Relaxed structures: Ca3Pd2Au7

In Ca3Pd2Au7, one Ca atom in 9 (20-fold site) was replaced by Na, Sr or Zr. All runs used one cell of 36 atoms, in which the atoms and the lattice relaxed.

Ca3Pd2Au7 (C2/m), relaxed in PBEsol:
{"group": "C2/m", "cell": {"a": 9.517, "b": 5.493, "c": 9.623, "beta": 109.39}, "sites": [["Au", "2d", 0, 0.5, 0.5], ["Au", "4i", 0.0846, 0.5, 0.2488], ["Au", "8j", 0.1678, 0.2476, 0.7508], ["Ca", "2a", 0, 0, 0], ["Ca", "4i", 0.1397, 0, 0.4192], ["Pd", "4i", 0.1677, 0.5, 0.0009]]}

Ca3Pd2Au7 (C2/m), relaxed in HSE06:
{"group": "C2/m", "cell": {"a": 9.617, "b": 5.554, "c": 9.786, "beta": 109.38}, "sites": [["Au", "2d", 0, 0.5, 0.5], ["Au", "4i", 0.0848, 0.5, 0.2493], ["Au", "8j", 0.1677, 0.2478, 0.7509], ["Ca", "2a", 0, 0, 0], ["Ca", "4i", 0.1392, 0, 0.4177], ["Pd", "4i", 0.1675, 0.5, 0.0012]]}

Na substituting for Ca (20-fold site) in Ca3Pd2Au7 (C2/m), 1 in 9, relaxed in r2SCAN:
{"group": "C2/m", "cell": {"a": 9.612, "b": 16.65, "c": 9.669, "beta": 109.45}, "sites": [["Au", "2d", 0, 0.5, 0.5], ["Au", "4h", 0, 0.1645, 0.5], ["Au", "4i", 0.0861, 0.5, 0.2522], ["Au", "8j", 0.0845, 0.1678, 0.2477], ["Au", "8j", 0.1662, 0.251, 0.7472], ["Au", "8j", 0.1675, 0.4155, 0.7519], ["Au", "8j", 0.1697, 0.0828, 0.7529], ["Ca", "4g", 0, 0.3331, 0], ["Ca", "4i", 0.1344, 0, 0.4081], ["Ca", "8j", 0.141, 0.3341, 0.4206], ["Na", "2a", 0, 0, 0], ["Pd", "4i", 0.1615, 0.5, 0.0007], ["Pd", "8j", 0.1706, 0.1694, 0.0012]]}

Na substituting for Ca (20-fold site) in Ca3Pd2Au7 (C2/m), 1 in 9, relaxed in PBEsol:
{"group": "C2/m", "cell": {"a": 9.541, "b": 16.521, "c": 9.572, "beta": 109.43}, "sites": [["Au", "2d", 0, 0.5, 0.5], ["Au", "4h", 0, 0.1648, 0.5], ["Au", "4i", 0.0859, 0.5, 0.2516], ["Au", "8j", 0.0843, 0.1676, 0.2476], ["Au", "8j", 0.1665, 0.251, 0.7476], ["Au", "8j", 0.1673, 0.4155, 0.7516], ["Au", "8j", 0.1694, 0.0827, 0.7523], ["Ca", "4g", 0, 0.3331, 0], ["Ca", "4i", 0.1353, 0, 0.41], ["Ca", "8j", 0.141, 0.334, 0.4211], ["Na", "2a", 0, 0, 0], ["Pd", "4i", 0.1623, 0.5, 0.0007], ["Pd", "8j", 0.1705, 0.1691, 0.0011]]}

Na substituting for Ca (20-fold site) in Ca3Pd2Au7 (C2/m), 1 in 9, relaxed in HSE06:
{"group": "C2/m", "cell": {"a": 9.642, "b": 16.705, "c": 9.733, "beta": 109.49}, "sites": [["Au", "2d", 0, 0.5, 0.5], ["Au", "4h", 0, 0.165, 0.5], ["Au", "4i", 0.0861, 0.5, 0.252], ["Au", "8j", 0.0848, 0.1677, 0.2485], ["Au", "8j", 0.1664, 0.2509, 0.7482], ["Au", "8j", 0.1671, 0.4155, 0.7517], ["Au", "8j", 0.1694, 0.0828, 0.7525], ["Ca", "4g", 0, 0.3331, 0], ["Ca", "4i", 0.1344, 0, 0.4077], ["Ca", "8j", 0.1408, 0.3341, 0.4199], ["Na", "2a", 0, 0, 0], ["Pd", "4i", 0.1619, 0.5, 0.0011], ["Pd", "8j", 0.17, 0.169, 0.0014]]}

Sr substituting for Ca (20-fold site) in Ca3Pd2Au7 (C2/m), 1 in 9, relaxed in r2SCAN:
{"group": "C2/m", "cell": {"a": 9.612, "b": 16.647, "c": 9.723, "beta": 109.4}, "sites": [["Au", "2d", 0, 0.5, 0.5], ["Au", "4h", 0, 0.1653, 0.5], ["Au", "4i", 0.0865, 0.5, 0.253], ["Au", "8j", 0.0839, 0.1667, 0.2473], ["Au", "8j", 0.1668, 0.2509, 0.7467], ["Au", "8j", 0.168, 0.4158, 0.7523], ["Au", "8j", 0.1685, 0.0826, 0.7523], ["Ca", "4g", 0, 0.3334, 0], ["Ca", "4i", 0.1404, 0, 0.4204], ["Ca", "8j", 0.1394, 0.3332, 0.4191], ["Pd", "4i", 0.1599, 0.5, 0.001], ["Pd", "8j", 0.1718, 0.1705, 0.001], ["Sr", "2a", 0, 0, 0]]}

Sr substituting for Ca (20-fold site) in Ca3Pd2Au7 (C2/m), 1 in 9, relaxed in PBEsol:
{"group": "C2/m", "cell": {"a": 9.54, "b": 16.52, "c": 9.623, "beta": 109.43}, "sites": [["Au", "2d", 0, 0.5, 0.5], ["Au", "4h", 0, 0.1655, 0.5], ["Au", "4i", 0.0861, 0.5, 0.2521], ["Au", "8j", 0.0841, 0.1667, 0.2477], ["Au", "8j", 0.1669, 0.2509, 0.7474], ["Au", "8j", 0.1678, 0.4158, 0.7519], ["Au", "8j", 0.1684, 0.0826, 0.7521], ["Ca", "4g", 0, 0.3333, 0], ["Ca", "4i", 0.1406, 0, 0.4211], ["Ca", "8j", 0.1398, 0.3332, 0.4198], ["Pd", "4i", 0.1611, 0.5, 0.0008], ["Pd", "8j", 0.171, 0.1699, 0.0009], ["Sr", "2a", 0, 0, 0]]}

Sr substituting for Ca (20-fold site) in Ca3Pd2Au7 (C2/m), 1 in 9, relaxed in HSE06:
{"group": "C2/m", "cell": {"a": 9.641, "b": 16.699, "c": 9.788, "beta": 109.39}, "sites": [["Au", "2d", 0, 0.5, 0.5], ["Au", "4h", 0, 0.166, 0.5], ["Au", "4i", 0.086, 0.5, 0.2521], ["Au", "8j", 0.0844, 0.1667, 0.2483], ["Au", "8j", 0.1671, 0.2508, 0.7481], ["Au", "8j", 0.1675, 0.4158, 0.7518], ["Au", "8j", 0.1682, 0.0827, 0.7516], ["Ca", "4g", 0, 0.3334, 0], ["Ca", "4i", 0.1404, 0, 0.4201], ["Ca", "8j", 0.1392, 0.3331, 0.4182], ["Pd", "4i", 0.1615, 0.5, 0.0013], ["Pd", "8j", 0.1707, 0.1696, 0.0013], ["Sr", "2a", 0, 0, 0]]}

Zr substituting for Ca (20-fold site) in Ca3Pd2Au7 (C2/m), 1 in 9, relaxed in r2SCAN:
{"group": "C2/m", "cell": {"a": 9.531, "b": 16.491, "c": 9.792, "beta": 109.15}, "sites": [["Au", "2d", 0, 0.5, 0.5], ["Au", "4h", 0, 0.1722, 0.5], ["Au", "4i", 0.075, 0.5, 0.2278], ["Au", "8j", 0.0876, 0.1674, 0.2566], ["Au", "8j", 0.1647, 0.4152, 0.7438], ["Au", "8j", 0.1674, 0.0827, 0.743], ["Au", "8j", 0.1734, 0.2497, 0.7698], ["Ca", "4g", 0, 0.3324, 0], ["Ca", "4i", 0.139, 0, 0.4184], ["Ca", "8j", 0.1386, 0.3335, 0.4155], ["Pd", "4i", 0.2004, 0.5, 0.0016], ["Pd", "8j", 0.151, 0.1511, 0.0012], ["Zr", "2a", 0, 0, 0]]}

Zr substituting for Ca (20-fold site) in Ca3Pd2Au7 (C2/m), 1 in 9, relaxed in PBEsol:
{"group": "C2/m", "cell": {"a": 9.456, "b": 16.367, "c": 9.69, "beta": 109.24}, "sites": [["Au", "2d", 0, 0.5, 0.5], ["Au", "4h", 0, 0.1722, 0.5], ["Au", "4i", 0.0767, 0.5, 0.2312], ["Au", "8j", 0.0874, 0.1671, 0.2556], ["Au", "8j", 0.1655, 0.4156, 0.7451], ["Au", "8j", 0.1665, 0.0826, 0.7436], ["Au", "8j", 0.1725, 0.25, 0.7676], ["Ca", "4g", 0, 0.3328, 0], ["Ca", "4i", 0.1398, 0, 0.42], ["Ca", "8j", 0.1389, 0.3335, 0.4163], ["Pd", "4i", 0.1972, 0.5, 0.0018], ["Pd", "8j", 0.1525, 0.1526, 0.0009], ["Zr", "2a", 0, 0, 0]]}

Zr substituting for Ca (20-fold site) in Ca3Pd2Au7 (C2/m), 1 in 9, relaxed in HSE06:
{"group": "C2/m", "cell": {"a": 9.55, "b": 16.526, "c": 9.868, "beta": 109.04}, "sites": [["Au", "2d", 0, 0.5, 0.5], ["Au", "4h", 0, 0.1706, 0.5], ["Au", "4i", 0.0762, 0.5, 0.2304], ["Au", "8j", 0.0868, 0.1673, 0.2556], ["Au", "8j", 0.1653, 0.4156, 0.7447], ["Au", "8j", 0.1673, 0.0828, 0.7444], ["Au", "8j", 0.1726, 0.25, 0.767], ["Ca", "4g", 0, 0.3325, 0], ["Ca", "4i", 0.1387, 0, 0.4175], ["Ca", "8j", 0.1383, 0.3336, 0.4148], ["Pd", "4i", 0.2014, 0.5, 0.0017], ["Pd", "8j", 0.1506, 0.1506, 0.0015], ["Zr", "2a", 0, 0, 0]]}
